Relaxed structures: ZnGeO3

In ZnGeO3, one O atom in 24 was replaced by P, S or Se. All runs used one cell of 40 atoms, in which the atoms and the lattice relaxed.

P substituting for O in ZnGeO3 (R3c), 1 in 24, spin-polarized, relaxed in HSE06:
40
Lattice="-5.0701 2.9309 -4.398 5.1429 2.9427 -4.4739 0.0269 -5.8164 -4.399" pbc="T T T"
O 0.736 -1.389 -10.75
O -1.574 0.354 -10.592
O 1.047 1.382 -10.591
Ge 0.107 0.087 -9.739
Zn -2.465 1.497 -8.845
O 2.125 -2.959 -8.356
O 4.261 -1.167 -8.352
O 1.674 -0.129 -8.362
O 1.671 3.172 -8.409
O -0.953 4.223 -8.378
O -3.173 -2.961 -8.315
P -0.747 -1.414 -8.346
O -3.573 -0.115 -8.336
O -0.52 1.49 -8.309
Ge 2.621 -1.399 -7.435
Ge 0.08 3.002 -7.43
Ge -2.685 -1.405 -7.298
Zn 0.028 0.113 -6.569
O 0.632 -4.367 -6.155
O 3.646 2.745 -6.163
O 1.034 -1.588 -6.129
O -1.954 0.019 -6.093
O 3.195 -0.015 -6.138
O -4.15 1.732 -6.115
O 1.013 1.752 -6.113
O -1.522 2.762 -6.135
O -1.637 -2.671 -6.009
Ge 0.014 -2.874 -5.174
Ge -2.554 1.506 -5.155
Ge 2.669 1.481 -5.2
Zn 5.105 2.952 -4.488
Zn -2.484 -1.423 -4.356
Zn 0.222 2.534 -4.419
O -0.567 -1.493 -3.891
O 1.631 0.268 -3.932
O -1.042 1.176 -3.888
Ge 0.042 -0.013 -2.935
Zn -0.06 -2.844 -2.259
Zn 2.56 1.483 -2.263
Zn -2.492 1.448 -2.23

P substituting for O in ZnGeO3 (R3c), 1 in 24, spin-polarized, relaxed in PBEsol:
40
Lattice="-5.0994 2.9476 -4.4226 5.1398 2.9351 -4.4773 0.0316 -5.8377 -4.4208" pbc="T T T"
O 0.743 -1.423 -10.785
O -1.625 0.33 -10.636
O 1.022 1.389 -10.625
Ge 0.068 0.062 -9.812
Zn -2.49 1.498 -8.891
O -3.209 -2.976 -8.356
O 2.092 -2.992 -8.383
O 4.272 -1.199 -8.369
O -3.6 -0.091 -8.374
O 1.66 -0.127 -8.375
O 1.665 3.156 -8.432
O -0.981 4.255 -8.394
P -0.716 -1.398 -8.324
O -0.566 1.483 -8.33
Ge 2.611 -1.419 -7.465
Ge 0.053 3.004 -7.464
Ge -2.71 -1.41 -7.363
Zn 0.016 0.107 -6.632
O 0.649 -4.401 -6.166
O 3.633 2.754 -6.17
O 1.038 -1.582 -6.135
O -1.954 0.014 -6.109
O 3.213 -0.047 -6.137
O -4.19 1.729 -6.141
O 0.982 1.729 -6.127
O -1.533 2.799 -6.133
O -1.657 -2.693 -6.036
Ge 0.006 -2.889 -5.2
Ge -2.576 1.509 -5.181
Ge 2.654 1.465 -5.212
Zn 0.187 2.568 -4.468
Zn -2.5 -1.426 -4.407
O -0.595 -1.505 -3.905
O 1.653 0.246 -3.93
O -1.051 1.208 -3.89
Ge 0.035 -0.014 -2.956
Zn -0.057 -2.855 -2.275
Zn 2.554 1.473 -2.27
Zn -2.496 1.452 -2.246
Zn -0.038 0.014 -0.039

P substituting for O in ZnGeO3 (R3c), 1 in 24, spin-polarized, relaxed in r2SCAN:
40
Lattice="-5.0771 2.9348 -4.404 5.1425 2.9415 -4.4746 0.0275 -5.8197 -4.4026" pbc="T T T"
O 0.74 -1.391 -10.763
O -1.586 0.345 -10.606
O 1.04 1.387 -10.599
Ge 0.095 0.082 -9.759
Zn -2.475 1.498 -8.851
O 2.113 -2.962 -8.364
O 4.267 -1.176 -8.355
O 1.672 -0.125 -8.361
O 1.67 3.165 -8.415
O -0.958 4.232 -8.385
O -3.183 -2.962 -8.325
P -0.736 -1.404 -8.34
O -3.577 -0.106 -8.342
O -0.535 1.489 -8.32
Ge 2.622 -1.401 -7.441
Ge 0.072 3.001 -7.439
Ge -2.687 -1.406 -7.312
Zn 0.024 0.105 -6.586
O 0.638 -4.373 -6.158
O 3.64 2.75 -6.166
O 1.037 -1.582 -6.121
O -1.95 0.018 -6.095
O 3.203 -0.023 -6.139
O -4.158 1.73 -6.121
O 0.999 1.745 -6.115
O -1.527 2.771 -6.143
O -1.647 -2.679 -6.008
Ge 0.011 -2.877 -5.176
Ge -2.557 1.507 -5.16
Ge 2.663 1.477 -5.204
Zn 5.106 2.949 -4.492
Zn -2.489 -1.423 -4.363
Zn 0.211 2.552 -4.429
O -0.578 -1.494 -3.892
O 1.638 0.263 -3.931
O -1.043 1.19 -3.89
Ge 0.039 -0.011 -2.941
Zn -0.056 -2.845 -2.253
Zn 2.558 1.481 -2.263
Zn -2.494 1.448 -2.228

P substituting for O in ZnGeO3 (R3c), 1 in 24, spin-polarized, relaxed in r2SCAN+D3(BJ)-ATM:
40
Lattice="-5.0651 2.9275 -4.3864 5.1352 2.9388 -4.4593 0.0259 -5.8137 -4.3889" pbc="T T T"
O 0.74 -1.39 -10.721
O -1.578 0.344 -10.567
O 1.042 1.384 -10.562
Ge 0.105 0.084 -9.711
Zn -2.466 1.491 -8.815
O 1.668 3.161 -8.384
O -0.953 4.221 -8.353
O -3.178 -2.963 -8.297
O 2.113 -2.958 -8.339
P -0.743 -1.411 -8.32
O 4.258 -1.174 -8.331
O -3.569 -0.111 -8.315
O 1.67 -0.122 -8.339
O -0.53 1.484 -8.292
Ge 2.615 -1.4 -7.415
Ge 0.075 2.993 -7.403
Ge -2.681 -1.411 -7.284
Zn 2.585 -4.33 -6.636
Zn 0.021 0.104 -6.561
O 0.638 -4.366 -6.144
O 1.037 -1.582 -6.11
O -1.946 0.014 -6.075
O 3.197 -0.019 -6.123
O -4.147 1.724 -6.1
O 0.997 1.744 -6.096
O 3.638 2.745 -6.146
O -1.524 2.761 -6.127
O -1.643 -2.677 -5.992
Ge 0.012 -2.876 -5.16
Ge 2.66 1.474 -5.185
Ge -2.55 1.501 -5.138
Zn 5.095 2.945 -4.467
Zn 0.216 2.544 -4.399
Zn -2.482 -1.42 -4.344
O -0.573 -1.493 -3.884
O 1.635 0.262 -3.924
O -1.042 1.183 -3.879
Ge 0.042 -0.014 -2.93
Zn -0.057 -2.842 -2.245
Zn -2.489 1.443 -2.213

S substituting for O in ZnGeO3 (R3c), 1 in 24, relaxed in HSE06:
40
Lattice="-5.03 2.9166 -4.3661 5.1667 2.9542 -4.4989 0.0358 -5.7868 -4.3765" pbc="T T T"
O 0.758 -1.398 -10.659
O -1.466 0.336 -10.586
O 1.104 1.397 -10.582
Ge 0.181 0.127 -9.68
O 2.104 -2.902 -8.368
O 4.289 -1.13 -8.376
O 1.728 -0.101 -8.424
O -0.482 1.517 -8.388
O 1.722 3.196 -8.378
O -0.906 4.223 -8.365
O -3.129 -2.944 -8.253
O -3.503 -0.138 -8.266
S -0.703 -1.281 -8.223
Ge 2.655 -1.372 -7.438
Ge 0.12 2.977 -7.441
Ge -2.643 -1.433 -7.239
Zn 2.66 4.388 -6.686
Zn 0.051 0.041 -6.449
O 3.218 0.023 -6.192
O 1.026 1.725 -6.151
O 3.67 2.758 -6.183
O 0.672 -4.346 -6.127
O -4.103 1.737 -6.078
O -1.469 2.718 -6.137
O -1.597 -2.65 -6.018
O 1.149 -1.598 -6.043
O -1.936 -0.008 -6.029
Ge 0.055 -2.867 -5.151
Ge 2.673 1.495 -5.212
Ge -2.512 1.501 -5.127
Zn 2.599 -1.431 -4.457
Zn 0.179 2.645 -4.528
Zn 5.121 2.954 -4.512
Zn -2.45 -1.404 -4.309
O -0.527 -1.463 -3.894
O 1.66 0.291 -3.938
O -0.996 1.227 -3.89
Ge 0.072 0.027 -2.938
Zn 2.596 1.481 -2.262
Zn -0.05 -2.825 -2.243

S substituting for O in ZnGeO3 (R3c), 1 in 24, relaxed in PBEsol:
40
Lattice="-5.0492 2.9265 -4.3789 5.1756 2.9566 -4.5047 0.037 -5.8091 -4.3924" pbc="T T T"
O 0.773 -1.424 -10.678
O -1.495 0.316 -10.607
O 1.095 1.414 -10.6
Ge 0.173 0.114 -9.714
O 2.085 -2.93 -8.383
O 4.309 -1.153 -8.391
O 1.725 -0.089 -8.438
O -0.509 1.504 -8.398
O 1.735 3.187 -8.392
O -0.914 4.253 -8.375
O -3.161 -2.964 -8.277
O -3.516 -0.121 -8.288
S -0.696 -1.296 -8.234
Ge 2.653 -1.385 -7.462
Ge 0.111 2.98 -7.465
Ge -2.657 -1.442 -7.274
Zn 0.044 0.04 -6.485
O 3.242 0.007 -6.2
O 1.009 1.712 -6.161
O 3.674 2.777 -6.189
O 0.693 -4.373 -6.139
O 1.151 -1.586 -6.054
O -4.134 1.727 -6.091
O -1.479 2.744 -6.145
O -1.617 -2.675 -6.038
O -1.925 -0.018 -6.041
Ge 0.053 -2.88 -5.175
Ge 2.674 1.489 -5.226
Ge -2.524 1.502 -5.147
Zn 0.167 2.663 -4.552
Zn 2.608 -1.443 -4.472
Zn 5.128 2.96 -4.53
Zn -2.459 -1.41 -4.337
O -0.548 -1.476 -3.905
O 1.684 0.273 -3.94
O -0.999 1.252 -3.892
Ge 0.071 0.025 -2.955
Zn -0.05 -2.836 -2.259
Zn 2.602 1.482 -2.27
Zn -2.513 1.436 -2.2

S substituting for O in ZnGeO3 (R3c), 1 in 24, relaxed in r2SCAN:
40
Lattice="-5.035 2.9182 -4.3668 5.1692 2.9555 -4.4969 0.0348 -5.7927 -4.3779" pbc="T T T"
O 0.764 -1.402 -10.66
O -1.474 0.327 -10.587
O 1.1 1.402 -10.581
Ge 0.179 0.123 -9.682
O 2.095 -2.906 -8.369
O 4.295 -1.138 -8.375
O 1.728 -0.094 -8.421
O -0.492 1.514 -8.388
O 1.725 3.19 -8.379
O -0.906 4.232 -8.364
O -3.142 -2.95 -8.255
O -3.505 -0.132 -8.266
S -0.705 -1.291 -8.227
Ge 2.654 -1.375 -7.438
Ge 0.117 2.977 -7.442
Ge -2.646 -1.437 -7.243
Zn 2.661 4.389 -6.681
Zn -2.437 4.401 -6.624
Zn 0.048 0.039 -6.459
O 3.227 0.021 -6.192
O 3.67 2.765 -6.182
O 0.679 -4.351 -6.128
O -4.112 1.731 -6.079
O 1.019 1.72 -6.15
O -1.475 2.724 -6.141
O -1.606 -2.66 -6.016
O 1.15 -1.591 -6.041
O -1.931 -0.011 -6.03
Ge 0.054 -2.87 -5.153
Ge 2.673 1.494 -5.212
Ge -2.516 1.5 -5.129
Zn 2.6 -1.433 -4.451
Zn 0.176 2.649 -4.527
Zn 5.123 2.955 -4.506
Zn -2.452 -1.406 -4.309
O -0.534 -1.466 -3.895
O 1.667 0.286 -3.936
O -0.996 1.235 -3.889
Ge 0.071 0.026 -2.941
Zn -0.049 -2.829 -2.238

S substituting for O in ZnGeO3 (R3c), 1 in 24, relaxed in r2SCAN+D3(BJ)-ATM:
40
Lattice="-5.0269 2.9134 -4.3553 5.1601 2.9506 -4.4841 0.0343 -5.7835 -4.3661" pbc="T T T"
Zn -2.399 -1.39 -10.967
O 0.762 -1.398 -10.631
O -1.472 0.327 -10.56
O 1.096 1.401 -10.552
Ge 0.177 0.124 -9.653
O 4.287 -1.136 -8.354
O 1.723 -0.093 -8.397
O -0.492 1.51 -8.367
O 1.72 3.185 -8.356
O 2.093 -2.901 -8.349
O -0.905 4.224 -8.342
O -3.137 -2.944 -8.235
S -0.706 -1.292 -8.207
O -3.5 -0.132 -8.245
Ge 2.648 -1.373 -7.415
Ge 0.115 2.971 -7.419
Ge -2.641 -1.434 -7.222
Zn 2.655 4.381 -6.658
Zn 0.047 0.038 -6.441
O 3.221 0.021 -6.176
O 3.664 2.76 -6.167
O 0.677 -4.342 -6.115
O -4.104 1.729 -6.064
O 1.017 1.717 -6.135
O -1.472 2.719 -6.129
O -1.606 -2.656 -6
O 1.149 -1.589 -6.027
O -1.927 -0.011 -6.015
Ge 2.667 1.49 -5.197
Ge 0.053 -2.865 -5.138
Ge -2.512 1.497 -5.114
Zn 0.178 2.643 -4.512
Zn 5.114 2.95 -4.488
Zn 2.595 -1.432 -4.434
Zn -2.449 -1.403 -4.292
O -0.533 -1.463 -3.888
O 1.663 0.285 -3.928
O -0.996 1.233 -3.88
Ge 0.07 0.026 -2.932
Zn -0.048 -2.824 -2.229

Se substituting for O in ZnGeO3 (R3c), 1 in 24, relaxed in HSE06:
40
Lattice="-5.0359 2.9305 -4.3798 5.2256 2.9734 -4.5699 0.0579 -5.781 -4.3933" pbc="T T T"
O 0.813 -1.377 -10.772
O -1.419 0.372 -10.699
O 1.163 1.436 -10.68
Ge 0.23 0.172 -9.801
O 2.17 -2.879 -8.457
O 4.384 -1.108 -8.458
O 1.831 -0.087 -8.546
O -0.448 1.591 -8.507
O 1.786 3.224 -8.457
O -0.874 4.259 -8.443
O -3.122 -2.937 -8.272
O -3.492 -0.109 -8.287
Se -0.603 -1.242 -8.212
Ge 2.741 -1.341 -7.546
Ge 0.182 3.006 -7.549
Ge -2.658 -1.411 -7.27
Zn 2.707 4.418 -6.762
Zn 0.079 0.04 -6.299
O 3.267 0.052 -6.276
O 3.725 2.79 -6.257
O 0.718 -4.34 -6.156
O 1.071 1.731 -6.227
O -1.469 2.73 -6.162
O -4.11 1.757 -6.092
O -1.562 -2.649 -6.037
O 1.199 -1.602 -6.03
O -1.939 0.005 -6.021
Ge 2.733 1.527 -5.293
Ge 0.088 -2.865 -5.174
Ge -2.509 1.529 -5.15
Zn 0.217 2.608 -4.62
Zn 5.177 2.965 -4.597
Zn 2.634 -1.414 -4.507
Zn -2.434 -1.392 -4.328
O 1.675 0.311 -3.976
O -0.511 -1.446 -3.905
O -0.974 1.231 -3.917
Ge 0.092 0.042 -2.95
Zn -0.054 -2.81 -2.257
Zn 2.625 1.483 -2.332

Se substituting for O in ZnGeO3 (R3c), 1 in 24, relaxed in PBEsol:
40
Lattice="-5.0613 2.9424 -4.3966 5.2213 2.9702 -4.5624 0.0559 -5.8087 -4.4103" pbc="T T T"
O 0.811 -1.411 -10.783
O -1.465 0.345 -10.712
O 1.136 1.45 -10.691
Ge 0.205 0.153 -9.828
O 1.812 -0.084 -8.555
O 2.136 -2.917 -8.464
O 4.385 -1.139 -8.458
O -0.49 1.572 -8.515
O 1.78 3.209 -8.461
O -0.898 4.284 -8.445
O -3.167 -2.962 -8.304
O -3.515 -0.093 -8.318
Se -0.604 -1.264 -8.212
Ge 2.713 -1.361 -7.55
Ge 0.149 3.002 -7.56
Ge -2.686 -1.426 -7.315
Zn 2.693 4.416 -6.765
Zn 0.059 0.036 -6.317
O 3.28 0.032 -6.274
O 3.717 2.803 -6.251
O 0.734 -4.372 -6.168
O 1.045 1.712 -6.233
O -1.482 2.757 -6.172
O -1.586 -2.68 -6.06
O -4.148 1.746 -6.113
O 1.202 -1.593 -6.048
O -1.937 -0.003 -6.036
Ge 2.72 1.511 -5.291
Ge 0.077 -2.886 -5.196
Ge -2.533 1.527 -5.168
Zn 0.196 2.624 -4.642
Zn 5.165 2.967 -4.597
Zn 2.638 -1.432 -4.513
Zn -2.448 -1.399 -4.359
O 1.693 0.288 -3.977
O -0.534 -1.46 -3.924
O -0.984 1.255 -3.917
Ge 0.083 0.038 -2.963
Zn -0.056 -2.824 -2.275
Zn 2.626 1.483 -2.329

Se substituting for O in ZnGeO3 (R3c), 1 in 24, relaxed in r2SCAN:
40
Lattice="-5.0416 2.9324 -4.3808 5.2263 2.9751 -4.5653 0.0556 -5.7876 -4.3936" pbc="T T T"
O 0.817 -1.38 -10.769
O -1.43 0.363 -10.697
O 1.155 1.444 -10.675
Ge 0.226 0.17 -9.798
O 2.159 -2.884 -8.457
O 4.386 -1.116 -8.452
O 1.828 -0.078 -8.539
O -0.461 1.586 -8.507
O 1.785 3.218 -8.455
O -0.876 4.267 -8.44
O -3.136 -2.942 -8.275
O -3.496 -0.102 -8.287
Se -0.61 -1.257 -8.217
Ge 2.735 -1.344 -7.539
Ge 0.174 3.005 -7.545
Ge -2.664 -1.416 -7.272
Zn 2.705 4.419 -6.753
Zn 0.074 0.038 -6.314
O 3.275 0.05 -6.272
O 3.725 2.798 -6.253
O 0.724 -4.343 -6.157
O 1.062 1.725 -6.226
O -1.473 2.736 -6.17
O -4.119 1.752 -6.094
O -1.575 -2.66 -6.033
O 1.201 -1.593 -6.028
O -1.934 0.003 -6.022
Ge 2.732 1.525 -5.29
Ge 0.085 -2.869 -5.173
Ge -2.514 1.528 -5.151
Zn 0.215 2.607 -4.618
Zn 5.175 2.967 -4.586
Zn 2.633 -1.417 -4.497
Zn -2.437 -1.393 -4.325
O 1.681 0.305 -3.973
O -0.519 -1.45 -3.907
O -0.978 1.24 -3.914
Ge 0.09 0.041 -2.951
Zn -0.053 -2.813 -2.252
Zn 2.626 1.486 -2.324

Se substituting for O in ZnGeO3 (R3c), 1 in 24, relaxed in r2SCAN+D3(BJ)-ATM:
40
Lattice="-5.0343 2.9273 -4.3689 5.2131 2.9691 -4.5468 0.0535 -5.7805 -4.3812" pbc="T T T"
O 0.81 -1.377 -10.734
O -1.431 0.359 -10.663
O 1.146 1.441 -10.64
Ge 0.221 0.169 -9.762
O 1.817 -0.079 -8.509
O -0.464 1.579 -8.479
O 2.152 -2.882 -8.43
O 4.37 -1.115 -8.425
O 1.774 3.212 -8.426
O -0.878 4.256 -8.412
O -3.135 -2.938 -8.256
O -3.493 -0.104 -8.265
Se -0.615 -1.263 -8.195
Ge 2.719 -1.344 -7.507
Ge 0.164 2.997 -7.512
Ge -2.662 -1.416 -7.25
Zn 2.695 4.409 -6.723
Zn 0.07 0.036 -6.297
O 3.266 0.049 -6.252
O 1.057 1.721 -6.207
O -1.47 2.73 -6.159
O 3.715 2.79 -6.232
O 0.719 -4.336 -6.142
O -4.112 1.748 -6.08
O -1.577 -2.658 -6.017
O 1.202 -1.592 -6.017
O -1.933 0.003 -6.008
Ge 2.723 1.518 -5.268
Ge 0.081 -2.867 -5.158
Ge -2.513 1.523 -5.134
Zn 0.216 2.599 -4.596
Zn 5.16 2.961 -4.56
Zn 2.626 -1.418 -4.476
Zn -2.436 -1.391 -4.307
O 1.675 0.304 -3.965
O -0.518 -1.446 -3.902
O -0.981 1.236 -3.903
Ge 0.086 0.04 -2.941
Zn 2.621 1.485 -2.309
Zn -0.053 -2.81 -2.244
